Crystal record: TaPt2SeS4Te (Cm)

This crystal was modelled from TaPt2Se5Te (Cm; itself made from PtSe2 by substitution) by replacing 80% of the Se by S in an ordered pattern.

We optimised the atoms and lattice with plane-wave r2SCAN+D3(BJ), keeping the symmetry. For comparison we relaxed it with the hybrid HSE06+D3(BJ) and rVV10.

Computing times, on virtual CPUs of a shared AMD EPYC server
Method | k-points | One run
r2SCAN+D3(BJ) | 9×9×4 | 3 min on 1 CPU
rVV10 | 9×9×4 | 1.9 min on 1 CPU
HSE06+D3(BJ) | 9×9×4 | 1.8 min on 8 CPUs
One run is the wall time to compute the 9-atom cell from scratch, at fixed geometry with those k-points, plus any analysis of its bands, orbitals and charges, which differs between methods.

The formation energy's elemental references include the S8 molecule. HSE06+D3(BJ): In tests on layered crystals, this functional made a layer's own lattice about 1% too small, and put the layers about 3% too close. HSE06+D3(BJ) tends to make a metal's bands too wide and its moments too large, so a GGA is often nearer to measurement. The density of states is a broadened average over interpolated bands, and can be 20% or more from the value at the Fermi level itself.

Property | r2SCAN+D3(BJ) | HSE06+D3(BJ) | rVV10
Formation energy (eV/atom) | −0.586 | −0.594 | −0.512
Volume per atom (Å³) | 20.88 | 19.40 | 21.87
Bulk modulus (GPa) | n/a | n/a | 45
Density of states within 0.4 eV of E_F (states/eV per atom) | 0.23 | 0.16 | 0.31
Shear modulus (GPa) | n/a | n/a | 25

It has no band gap in r2SCAN+D3(BJ). It has none in HSE06+D3(BJ) either.

At 0 K, r2SCAN+D3(BJ) finds no imaginary vibration at the zone centre. Its r2SCAN+D3(BJ) energy of mixing from TaPt2Se5Te and TaPt2S5Te in the Cm structure is −18 meV/atom.

data_TaPt2SeS4Te
_symmetry_space_group_name_H-M 'Cm'
_symmetry_Int_Tables_number 8
_cell_length_a 13.198
_cell_length_b 3.532
_cell_length_c 8.349
_cell_angle_alpha 90
_cell_angle_beta 105.03
_cell_angle_gamma 90
loop_
_atom_site_label
_atom_site_fract_x
_atom_site_fract_y
_atom_site_fract_z
S1 0.2823 0 0.3775
Se1 0.0187 0 0.309
S2 0.985 0 0.6259
S3 0.6163 0 0.0365
S4 0.3683 0 0.97
Te1 0.7064 0 0.6689
Ta1 0.3768 0 0.6906
Pt1 0.9907 0 0.9781
Pt2 0.6554 0 0.3434